Trigonal La3Ir7Pd2 from first principles

The starting structure is a calculated one from the Alexandria database (agm005620771).

Structure relaxed by r2SCAN in our DFT code. Also run on that structure: PBEsol+SOC (VASP). Relaxed separately: the hybrid HSE06 (our DFT code) and PBEsol (our DFT code).

Computing times, on virtual CPUs of a shared AMD EPYC server
Method | k-points | One run
r2SCAN (our DFT code) | 6×6×6 | 1.7 min on 1 CPU
r2SCAN (GPAW) | 6×6×6 | not given
PBEsol (our DFT code) | 6×6×6 | 55 s on 1 CPU
PBEsol+SOC (VASP) | 6×6×6 | not given
r2SCAN (our DFT code, second run) | 6×6×6 | 53 s on 1 CPU
HSE06 (our DFT code) | 6×6×6 | 51 s on 12 CPUs
One run is the wall time to compute the 12-atom cell from scratch, at fixed geometry with those k-points, plus any analysis of its bands, orbitals and charges, which differs between methods.

HSE06 tends to make a metal's bands too wide and its moments too large, so a GGA is often nearer to measurement. The density of states is a broadened average over interpolated bands, and can be 20% or more from the value at the Fermi level itself.

data_La3Ir7Pd2
_symmetry_space_group_name_H-M 'R-3m'
_symmetry_Int_Tables_number 166
_cell_length_a 5.361
_cell_length_b 5.361
_cell_length_c 26.779
_cell_angle_alpha 90
_cell_angle_beta 90
_cell_angle_gamma 120
loop_
_atom_site_label
_atom_site_fract_x
_atom_site_fract_y
_atom_site_fract_z
Pd1 0 0 0.3329
La1 0 0 0
La2 0 0 0.1399
Ir1 0 0 0.5
Ir2 0.5007 0.0013 0.0829

At 0 K, the machine-learned potential PET-OMat-S finds no imaginary vibration in a supercell of 48 atoms.

Property | Method and value
Formation energy (eV/atom) | r2SCAN gives −0.628, HSE06 gives −0.644, PBEsol gives −0.539
Volume per atom (Å³) | r2SCAN gives 18.51, HSE06 gives 18.32, PBEsol gives 18.09
Bulk modulus (GPa) | PBEsol gives 202
Density of states within 0.4 eV of E_F (states/eV per atom) | r2SCAN gives 0.77, HSE06 gives 0.57, PBEsol gives 0.83, PBEsol+SOC gives 0.85
Shear modulus (GPa) | PBEsol gives 62
Debye temperature from elasticity (K) | PBEsol gives 260

It has no band gap in r2SCAN, and the states at the Fermi level are mainly Ir d. It has none in HSE06 either.